Relaxed structures: Fe2PdNi

Biaxial strain was applied to Fe2PdNi in the (001) plane. Positive strain is tensile. The atoms and the rest of the lattice relaxed, so that the only stress is the imposed one.

Fe2PdNi (P4/mmm), -1.5% biaxial strain in the (001) plane, spin-polarized, relaxed in PBEsol (VASP):
{"group": "P4/mmm", "cell": {"a": 3.561, "c": 3.73}, "sites": [["Fe", "2f", 0, 0.5, 0], ["Ni", "1d", 0.5, 0.5, 0.5], ["Pd", "1b", 0, 0, 0.5]]}

Fe2PdNi (P4/mmm), +1.5% biaxial strain in the (001) plane, spin-polarized, relaxed in PBEsol (VASP):
{"group": "P4/mmm", "cell": {"a": 3.669, "c": 3.623}, "sites": [["Fe", "2f", 0, 0.5, 0], ["Ni", "1d", 0.5, 0.5, 0.5], ["Pd", "1b", 0, 0, 0.5]]}

Fe2PdNi (P4/mmm), +3% biaxial strain in the (001) plane, spin-polarized, relaxed in PBEsol (VASP):
{"group": "P4/mmm", "cell": {"a": 3.723, "c": 3.567}, "sites": [["Fe", "2f", 0, 0.5, 0], ["Ni", "1d", 0.5, 0.5, 0.5], ["Pd", "1b", 0, 0, 0.5]]}

Fe2PdNi (P4/mmm), +3% biaxial strain in the (001) plane, other dimensions held, spin-polarized, relaxed in PBEsol (VASP):
{"group": "P4/mmm", "cell": {"a": 3.723, "c": 3.677}, "sites": [["Fe", "2f", 0, 0.5, 0], ["Ni", "1d", 0.5, 0.5, 0.5], ["Pd", "1b", 0, 0, 0.5]]}
